Relaxed structures: TiRh3

In TiRh3, every Rh atom was replaced by Zn or Pd. Each began in the structure of TiRh3, and the atoms and the lattice relaxed within its symmetry.

TiPd3 (Pm-3m), held on the lattice of TiRh3, relaxed in PBEsol (VASP):
{"group": "Pm-3m", "cell": {"a": 3.799}, "sites": [["Pd", "3c", 0, 0.5, 0.5], ["Ti", "1a", 0, 0, 0]]}
